Monoclinic Mn4S3Se from first principles

This crystal was derived from Cd4S3Se (Cm; itself made from CdS by substitution) by replacing Cd by Mn.

Method
The geometry is from r2SCAN (our DFT code, 500 eV cutoff) under symmetry constraints. Values from the hybrid HSE06 (our DFT code) and PBEsol (our DFT code) follow a separate relaxation.

Computing times, on virtual CPUs of a shared AMD EPYC server
Method | k-points | One run
r2SCAN (our DFT code) | 9×9×5 | 3.8 min on 2 CPUs
PBEsol (our DFT code) | 9×9×5 | 4.2 min on 1 CPU
r2SCAN+rVV10 (our DFT code) | 9×9×5 | 2.2 min on 2 CPUs
TASK (VASP) | 9×9×5 | not given
HSE06 (our DFT code) | 9×9×5 | 3.5 min on 16 CPUs
HISS (our DFT code) | 9×9×5 | 5.5 min on 16 CPUs
PBEsol+DMFT (w2dynamics) | 10×6×10 | not given
One run is the wall time to compute the 8-atom cell from scratch, at fixed geometry with those k-points, plus any analysis of its bands, orbitals and charges, which differs between methods. DMFT's k-points and times are for primitive cells, which can have fewer atoms, and one run covers its bands and all the iterations of its loop.

The formation energy's elemental references include antiferromagnetic fcc Mn and the S8 molecule. The density of states is a broadened average over interpolated bands, and can be 20% or more from the value at the Fermi level itself. Bulk Mn4S3Se was computed with parallel spins. At its relaxed geometry under PBEsol, the lower of two antiparallel starts ends about 340 meV per magnetic atom lower, so the moment, gap and stability given are not the ground state's.

Properties
Property | r2SCAN | HSE06 | PBEsol
Band gap (eV) | 0.72 | 1.87 | 0.00
Formation energy (eV/atom) | −1.011 | −1.113 | −0.305
Spin moment per atom (μB) | 2.50 | 2.50 | 2.35
Volume per atom (Å³) | 23.33 | 23.78 | 21.41
Density of states at E_F (states/eV per atom) | n/a | n/a | 0.63

In r2SCAN the valence edge is mainly S p, Mn d and Se p; the conduction edge is mainly Mn d and Mn p. The hybrid HISS in our DFT code disagrees on the band gap, giving 2.39 eV. Dynamical mean-field theory (PBEsol+DMFT in w2dynamics; U = 6 eV and J = 0.76 eV on Mn d; a static U of 3 eV on S p and 3 eV on Se p) describes the paramagnet at 600 K. Such results depend on U and J, and a gap is typically 0.6 eV off. The paramagnet is an insulator, whose gap is set by a wide band with few states. It has a gap of about 2.6 eV and unscreened d moments of up to 4.8 μB.

Stability
At 0 K, r2SCAN finds no imaginary vibration at the zone centre.

Structure
The crystal is monoclinic (Cm). Its primitive cell in extended XYZ format, in Å:
8
Lattice="6.7036 -2.0202 -0.0023 6.7036 2.0202 -0.0023 -1.2212 0 6.8902" pbc="T T T"
S 8.558 0 3.902
S 2.428 0 0.401
S 4.872 0 5.602
Se 12.171 0 2.139
Mn -1.19 0 6.821
Mn 6.144 0 3.528
Mn 2.458 0 5.171
Mn 9.646 0 1.701